Relaxed structures: SiC

A uniaxial stress strained SiC along [11-20]. Positive strain is tensile. The atoms and the rest of the lattice relaxed, so that the only stress is the imposed one.

SiC (P63mc), +0.8% uniaxial strain along [11-20], relaxed in r2SCAN (VASP):
{"group": "Cmc2_1", "cell": {"a": 3.101, "b": 5.321, "c": 10.068}, "sites": [["C", "4a", 0, 0, 0.8125], ["C", "4a", 0, 0.3348, 0.5618], ["Si", "4a", 0, 0.0007, 0.5001], ["Si", "4a", 0, 0.3341, 0.75]]}

SiC (P63mc), +0.8% uniaxial strain along [11-20], relaxed in PBEsol (Quantum ESPRESSO):
{"group": "Cmc2_1", "cell": {"a": 3.103, "b": 5.322, "c": 10.069}, "sites": [["C", "4a", 0, 0, 0.3125], ["C", "4a", 0, 0.335, 0.5618], ["Si", "4a", 0, 0.0007, 0.5001], ["Si", "4a", 0, 0.3342, 0.7501]]}

SiC (P63mc), +0.8% uniaxial strain along [11-20], relaxed in LDA (GPAW):
{"group": "Cmc2_1", "cell": {"a": 3.089, "b": 5.298, "c": 10.026}, "sites": [["C", "4a", 0, 0, 0.8125], ["C", "4a", 0, 0.335, 0.5618], ["Si", "4a", 0, 0.0007, 0.5001], ["Si", "4a", 0, 0.3342, 0.7501]]}

SiC (P63mc), +1.6% uniaxial strain along [11-20], relaxed in r2SCAN (VASP):
{"group": "Cmc2_1", "cell": {"a": 3.126, "b": 5.312, "c": 10.063}, "sites": [["C", "4a", 0, 0, 0.8124], ["C", "4a", 0, 0.3364, 0.5617], ["Si", "4a", 0, 0.0014, 0.5002], ["Si", "4a", 0, 0.3349, 0.7501]]}

SiC (P63mc), +1.6% uniaxial strain along [11-20], relaxed in PBEsol (Quantum ESPRESSO):
{"group": "Cmc2_1", "cell": {"a": 3.127, "b": 5.312, "c": 10.063}, "sites": [["C", "4a", 0, 0, 0.8124], ["C", "4a", 0, 0.3366, 0.5617], ["Si", "4a", 0, 0.0014, 0.5002], ["Si", "4a", 0, 0.3351, 0.7502]]}

SiC (P63mc), +1.6% uniaxial strain along [11-20], relaxed in LDA (GPAW):
{"group": "Cmc2_1", "cell": {"a": 3.114, "b": 5.289, "c": 10.019}, "sites": [["C", "4a", 0, 0, 0.8124], ["C", "4a", 0, 0.3366, 0.5617], ["Si", "4a", 0, 0.0014, 0.5002], ["Si", "4a", 0, 0.3351, 0.7502]]}

SiC (P63mc), +2.4% uniaxial strain along [11-20], relaxed in r2SCAN (VASP):
{"group": "Cmc2_1", "cell": {"a": 3.151, "b": 5.303, "c": 10.057}, "sites": [["C", "4a", 0, 0.0001, 0.8124], ["C", "4a", 0, 0.3379, 0.5617], ["Si", "4a", 0, 0.0021, 0.5003], ["Si", "4a", 0, 0.3357, 0.7502]]}

SiC (P63mc), +2.4% uniaxial strain along [11-20], relaxed in PBEsol (Quantum ESPRESSO):
{"group": "Cmc2_1", "cell": {"a": 3.152, "b": 5.303, "c": 10.056}, "sites": [["C", "4a", 0, 0, 0.8123], ["C", "4a", 0, 0.3383, 0.5616], ["Si", "4a", 0, 0.0022, 0.5003], ["Si", "4a", 0, 0.336, 0.7502]]}

SiC (P63mc), +2.4% uniaxial strain along [11-20], relaxed in LDA (GPAW):
{"group": "Cmc2_1", "cell": {"a": 3.138, "b": 5.279, "c": 10.011}, "sites": [["C", "4a", 0, 0.0001, 0.8123], ["C", "4a", 0, 0.3382, 0.5616], ["Si", "4a", 0, 0.0022, 0.5003], ["Si", "4a", 0, 0.336, 0.7502]]}

SiC (P63mc), +2.4% uniaxial strain along [11-20], other dimensions held, relaxed in r2SCAN (VASP):
{"group": "Cmc2_1", "cell": {"a": 3.151, "b": 5.329, "c": 10.074}, "sites": [["C", "4a", 0, 0.0001, 0.8124], ["C", "4a", 0, 0.337, 0.5616], ["Si", "4a", 0, 0.0017, 0.5003], ["Si", "4a", 0, 0.3352, 0.7502]]}

SiC (P63mc), +2.4% uniaxial strain along [11-20], other dimensions held, relaxed in PBEsol (Quantum ESPRESSO):
{"group": "Cmc2_1", "cell": {"a": 3.152, "b": 5.331, "c": 10.076}, "sites": [["C", "4a", 0, 0, 0.8123], ["C", "4a", 0, 0.3373, 0.5616], ["Si", "4a", 0, 0.0018, 0.5003], ["Si", "4a", 0, 0.3354, 0.7503]]}

SiC (P63mc), +2.4% uniaxial strain along [11-20], other dimensions held, relaxed in LDA (GPAW):
{"group": "Cmc2_1", "cell": {"a": 3.138, "b": 5.308, "c": 10.033}, "sites": [["C", "4a", 0, 0.0001, 0.8123], ["C", "4a", 0, 0.3372, 0.5616], ["Si", "4a", 0, 0.0017, 0.5003], ["Si", "4a", 0, 0.3355, 0.7503]]}
